Relaxed structures: IrSbTe

Films of IrSbTe with (100) faces were cut to different thicknesses. Each has the bulk's composition, and bare surfaces. The in-plane lattice was held at the bulk's, and all atoms relaxed.

IrSbTe (Pca21), relaxed in PBEsol (Quantum ESPRESSO):
{"group": "Pca2_1", "cell": {"a": 6.414, "b": 6.421, "c": 6.41}, "sites": [["Ir", "4a", 0.0026, 0.7472, 0.5035], ["Sb", "4a", 0.1296, 0.6193, 0.8727], ["Te", "4a", 0.1238, 0.1268, 0.626]]}

The (100) surface of IrSbTe (Pca21), 6.4 Å film, relaxed in PBEsol (Quantum ESPRESSO):
12
Lattice="6.4214 0 0 0 6.4104 0 0 0 17.8636" pbc="T T F"
Sb 2.538 4.128 6.617
Te 5.686 5.53 6.559
Ir 4.774 3.241 7.508
Ir 1.561 6.311 7.558
Sb 3.938 0.836 8.042
Te 0.768 2.362 7.953
Sb 3.938 4.041 9.821
Te 0.768 5.567 9.91
Ir 1.561 3.106 10.305
Ir 4.774 0.035 10.356
Sb 2.538 0.923 11.247
Te 5.686 2.325 11.305

The (100) surface of IrSbTe (Pca21), 9.6 Å film, relaxed in PBEsol (Quantum ESPRESSO):
18
Lattice="6.4214 0 0 0 6.4104 0 0 0 21.0649" pbc="T T F"
Te 5.816 5.513 6.54
Sb 2.689 4.133 6.569
Ir 4.908 3.221 7.524
Ir 1.695 6.312 7.533
Te 0.92 2.386 8.005
Sb 4.091 0.799 8.092
Sb 3.929 4.064 9.71
Te 0.803 5.6 9.808
Ir 1.607 3.187 10.541
Ir 4.815 6.392 10.524
Te 5.619 2.395 11.257
Sb 2.492 0.859 11.355
Sb 2.33 4.005 12.973
Te 5.501 5.591 13.06
Ir 1.513 0.016 13.541
Ir 4.726 3.107 13.532
Sb 3.732 0.927 14.496
Te 0.606 2.308 14.525

The (100) surface of IrSbTe (Pca21), 12.8 Å film, relaxed in PBEsol (Quantum ESPRESSO):
24
Lattice="6.4214 0 0 0 6.4104 0 0 0 24.2661" pbc="T T F"
Te 5.736 5.537 6.526
Sb 2.61 4.131 6.551
Ir 4.835 3.231 7.501
Ir 1.626 6.324 7.502
Te 0.852 2.394 8.019
Sb 4.017 0.812 8.095
Sb 3.882 4.043 9.705
Te 0.736 5.593 9.768
Ir 1.562 3.169 10.531
Ir 4.746 6.385 10.511
Te 5.542 2.391 11.305
Sb 2.384 0.805 11.362
Sb 2.384 4.01 12.904
Te 5.542 5.597 12.961
Ir 1.562 6.375 13.735
Ir 4.746 3.18 13.755
Te 0.736 2.388 14.498
Sb 3.882 0.838 14.561
Sb 4.017 4.017 16.171
Te 0.852 5.599 16.247
Ir 4.835 0.026 16.765
Ir 1.626 3.119 16.764
Sb 2.61 0.926 17.715
Te 5.736 2.332 17.74
